Relaxed structures: In2GaAl4P7

In In2GaAl4P7, one In atom in 4 was replaced by Cd, Tl or Pb. All runs used one cell of 28 atoms, in which the atoms and the lattice relaxed.

In2GaAl4P7 (Imm2), relaxed in r2SCAN+rVV10:
{"group": "Imm2", "cell": {"a": 3.94, "b": 27.606, "c": 5.587}, "sites": [["Al", "4d", 0, 0.2168, 0.9971], ["Al", "4d", 0, 0.3543, 0.9997], ["Ga", "2b", 0, 0.5, 0.0029], ["In", "4d", 0, 0.0741, 0.0006], ["P", "2a", 0, 0, 0.7362], ["P", "4d", 0, 0.1491, 0.7377], ["P", "4d", 0, 0.2858, 0.7407], ["P", "4d", 0, 0.4275, 0.7795]]}

Cd substituting for In in In2GaAl4P7 (Imm2), 1 in 4, relaxed in r2SCAN:
28
Lattice="3.8897 0.0009 -5.662 -3.8896 0.001 -5.662 1.9448 13.8625 2.8288" pbc="T T T"
Ga -1.919 0.004 -8.473
Ga 1.919 0.008 -8.473
P 0 0.008 -7.129
P -0.001 4.152 -7.145
P -0.007 7.924 -7.13
In 0 2.062 -5.7
Al 0.002 6.024 -5.688
Al 0.021 9.811 -5.657
Al 3.869 9.81 -5.658
P 1.944 5.929 -4.298
P -1.944 5.951 -4.296
P -1.945 9.725 -4.309
P 1.945 9.699 -4.307
P -1.935 2.022 -4.073
P 1.936 2.013 -4.073
Al 1.945 7.849 -2.867
Cd 1.945 11.781 -2.882
Al 1.945 4.043 -2.849
Al -1.945 4.054 -2.848
Al -1.945 7.858 -2.845
In -1.945 11.805 -2.849
P 0 0.007 -1.489
P 0.001 4.136 -1.478
P 0.007 7.919 -1.466
P 0.006 11.854 -1.209
P 3.883 11.852 -1.21
In 0 2.058 -0.012
Al -0.001 6.016 -0.024

Cd substituting for In in In2GaAl4P7 (Imm2), 1 in 4, relaxed in PBEsol:
28
Lattice="3.8758 0.0012 -5.6474 -3.8758 0.0013 -5.6475 1.9379 13.82 2.8207" pbc="T T T"
Ga -1.911 0.003 -8.452
Ga 1.911 0.008 -8.453
P -0.001 4.137 -7.124
P -0.007 7.904 -7.111
In 0 2.054 -5.689
Al 0.002 6.009 -5.672
Al 0.022 9.788 -5.644
Al 3.854 9.787 -5.645
P -1.937 5.931 -4.284
P 1.937 5.909 -4.287
P -1.938 9.698 -4.296
P 1.938 9.681 -4.288
P 1.938 13.818 -4.283
P -1.928 2.011 -4.065
P 1.927 2.001 -4.066
Al 1.938 7.823 -2.86
Cd 1.938 11.746 -2.874
Al -1.938 4.038 -2.841
Al 1.938 4.025 -2.842
Al -1.938 7.833 -2.837
In -1.938 11.77 -2.842
P 0 0.007 -1.484
P 0.001 4.121 -1.47
P 0.007 7.898 -1.462
P 0.015 11.821 -1.216
P 3.86 11.819 -1.217
In 0 2.05 -0.012
Al -0.001 6.001 -0.023

Cd substituting for In in In2GaAl4P7 (Imm2), 1 in 4, relaxed in r2SCAN+rVV10:
28
Lattice="3.8786 0.0008 -5.6498 -3.8785 0.0009 -5.6499 1.9392 13.8294 2.8228" pbc="T T T"
Ga -1.914 0.003 -8.456
Ga 1.914 0.008 -8.456
P 0 0.007 -7.113
P -0.001 4.142 -7.129
P -0.007 7.907 -7.114
In 0 2.056 -5.689
Al 0.002 6.01 -5.675
Al 0.021 9.791 -5.646
Al 3.858 9.79 -5.646
P -1.938 5.935 -4.286
P 1.938 5.913 -4.288
P -1.939 9.702 -4.299
P 1.939 9.677 -4.297
P -1.93 2.015 -4.064
P 1.93 2.006 -4.064
Al 1.939 7.829 -2.86
Cd 1.939 11.753 -2.876
Al -1.939 4.042 -2.841
Al 1.939 4.03 -2.842
Al -1.939 7.839 -2.838
In -1.939 11.778 -2.844
P 0 0.007 -1.486
P 0.001 4.125 -1.473
P 0.007 7.901 -1.463
P 0.008 11.828 -1.208
P 3.87 11.826 -1.209
In 0 2.052 -0.013
Al -0.001 6.003 -0.024

Tl substituting for In in In2GaAl4P7 (Imm2), 1 in 4, relaxed in r2SCAN:
28
Lattice="3.954 0 -5.6087 -3.954 0 -5.6087 1.977 13.8537 2.8044" pbc="T T T"
Ga -1.979 0.008 -8.395
Ga 1.979 0.009 -8.395
In 1.977 11.801 -8.409
P 0 0.038 -7.101
P -0.001 4.142 -7.085
P -0.002 7.915 -7.067
In 0 2.073 -5.602
In 3.954 2.056 -5.604
Al 0 6.008 -5.628
Al -0.002 9.807 -5.61
P -1.976 5.938 -4.26
P 1.976 5.927 -4.263
P -1.977 9.722 -4.273
P 1.977 9.679 -4.295
P -1.976 2.018 -4.043
P 1.976 2.014 -4.044
Al -1.976 4.042 -2.807
Al 1.976 4.036 -2.808
Al -1.977 7.848 -2.821
Al 1.977 7.832 -2.821
Tl 1.977 11.796 -2.805
P 0 0.002 -1.476
P 0.001 4.131 -1.473
P 0.002 7.912 -1.457
P -0.028 11.842 -1.208
P 3.982 11.842 -1.209
Al 0 6.002 -0.018
Al 0.002 9.806 -0.001

Tl substituting for In in In2GaAl4P7 (Imm2), 1 in 4, relaxed in PBEsol:
28
Lattice="3.9463 0.0001 -5.5907 -3.9462 0.0001 -5.5907 1.9731 13.8126 2.7952" pbc="T T T"
Ga -1.975 0.008 -8.368
Ga 1.975 0.01 -8.368
In 1.973 11.766 -8.383
P 0 0.037 -7.077
P -0.001 4.128 -7.061
P -0.002 7.894 -7.045
In 0 2.068 -5.585
In 3.946 2.05 -5.586
Al 0 5.993 -5.607
Al -0.002 9.781 -5.591
P 1.973 5.907 -4.251
P -1.973 9.695 -4.257
P 1.973 9.653 -4.278
P -1.973 5.919 -4.247
P -1.972 2.008 -4.034
P 1.972 2.004 -4.035
Al -1.972 4.027 -2.797
Al 1.973 4.02 -2.798
Al -1.973 7.822 -2.81
Al 1.973 7.805 -2.81
Tl 1.973 11.76 -2.795
P 0 0.002 -1.471
P 0.001 4.117 -1.467
P 0.002 7.89 -1.453
P -0.028 11.811 -1.21
P 3.974 11.81 -1.21
Al 0 5.987 -0.016
Al 0.002 9.78 0

Tl substituting for In in In2GaAl4P7 (Imm2), 1 in 4, relaxed in r2SCAN+rVV10:
28
Lattice="3.9442 0 -5.5947 -3.9442 0 -5.5946 1.9721 13.8204 2.7974" pbc="T T T"
Ga -1.975 0.007 -8.375
Ga 1.975 0.009 -8.375
In 1.972 11.773 -8.389
P 0 0.038 -7.084
P -0.001 4.131 -7.067
P -0.002 7.898 -7.049
In 3.944 2.05 -5.591
In 0 2.067 -5.589
Al 0 5.994 -5.612
Al -0.003 9.786 -5.595
P 1.972 5.911 -4.252
P -1.972 9.699 -4.261
P 1.972 9.657 -4.283
P -1.972 5.923 -4.249
P -1.971 2.011 -4.033
P 1.971 2.006 -4.034
Al -1.972 4.03 -2.8
Al 1.972 4.024 -2.8
Al -1.972 7.829 -2.813
Al 1.972 7.812 -2.813
Tl 1.972 11.768 -2.799
P 0 0.002 -1.474
P 0.001 4.12 -1.469
P 0.002 7.894 -1.453
P -0.027 11.816 -1.206
P 3.972 11.816 -1.207
Al 0 5.989 -0.017
Al 0.003 9.785 -0.001

Pb substituting for In in In2GaAl4P7 (Imm2), 1 in 4, spin-polarized, relaxed in r2SCAN:
28
Lattice="3.9553 -0.0037 -5.6337 -3.9556 -0.0041 -5.6339 1.9785 13.9343 2.8266" pbc="T T T"
Ga -1.976 0.03 -8.425
Ga 1.976 0.039 -8.425
P 0 0.148 -7.144
P -0.002 4.193 -7.123
P -0.01 7.95 -7.106
Al 0 6.049 -5.654
In 3.956 2.067 -5.626
In 0 2.15 -5.616
Al -0.001 9.83 -5.635
P 1.976 9.601 -4.36
P 1.976 5.923 -4.29
P -1.976 5.976 -4.278
P -1.978 9.772 -4.287
P -1.976 2.048 -4.059
P 1.975 2.028 -4.062
Al 1.978 4.047 -2.82
Al -1.977 4.076 -2.817
Al 1.978 7.812 -2.838
Al -1.978 7.887 -2.831
Pb 1.98 11.848 -2.808
In -1.977 11.865 -2.819
P 0 0.007 -1.48
P 0.003 4.148 -1.477
P 0.009 7.937 -1.468
P -0.098 11.914 -1.136
P 4.056 11.913 -1.136
Al 0.001 6.026 -0.019
Al 0 9.828 -0.002

Pb substituting for In in In2GaAl4P7 (Imm2), 1 in 4, spin-polarized, relaxed in PBEsol:
28
Lattice="3.9463 -0.0024 -5.6158 -3.9466 -0.0027 -5.616 1.9739 13.8884 2.8143" pbc="T T T"
Ga -1.972 0.031 -8.402
Ga 1.972 0.041 -8.401
P 0 0.144 -7.121
P -0.002 4.181 -7.1
P -0.008 7.929 -7.084
In 0 2.146 -5.6
In 3.947 2.061 -5.611
Al 0 6.036 -5.634
Al 0 9.803 -5.618
P 1.972 5.903 -4.278
P -1.971 5.956 -4.266
P 1.972 9.579 -4.338
P -1.973 9.742 -4.276
P -1.972 2.039 -4.052
P 1.972 2.019 -4.055
Al 1.973 4.031 -2.81
Al -1.972 4.061 -2.808
Al 1.973 7.783 -2.824
Al -1.973 7.86 -2.821
In -1.973 11.827 -2.822
Pb 1.974 11.811 -2.799
P 0.001 0.008 -1.478
P 0.003 4.133 -1.471
P 0.008 7.912 -1.464
P -0.103 11.877 -1.141
P 4.051 11.876 -1.142
Al 0.001 6.009 -0.017
Al -0.001 9.799 -0.002

Pb substituting for In in In2GaAl4P7 (Imm2), 1 in 4, spin-polarized, relaxed in r2SCAN+rVV10:
28
Lattice="3.9449 -0.0043 -5.6189 -3.9451 -0.0047 -5.6191 1.9732 13.9015 2.8207" pbc="T T T"
Ga -1.971 0.028 -8.403
Ga 1.971 0.038 -8.403
P 0 0.146 -7.124
P -0.002 4.183 -7.103
P -0.01 7.933 -7.086
In 0 2.145 -5.6
In 3.945 2.06 -5.612
Al 0 6.036 -5.638
Al -0.002 9.809 -5.619
P 1.971 5.905 -4.279
P -1.97 5.96 -4.266
P 1.971 9.577 -4.349
P -1.973 9.75 -4.273
P 1.971 2.02 -4.051
P -1.971 2.041 -4.048
Al 1.973 4.033 -2.811
Al -1.971 4.064 -2.809
Al 1.972 7.791 -2.829
Al -1.973 7.868 -2.822
In -1.972 11.837 -2.812
Pb 1.974 11.818 -2.802
P 0 0.007 -1.476
P 0.003 4.137 -1.472
P 0.01 7.919 -1.464
P -0.097 11.889 -1.132
P 4.044 11.887 -1.132
Al 0.001 6.013 -0.018
Al 0.002 9.807 -0.002
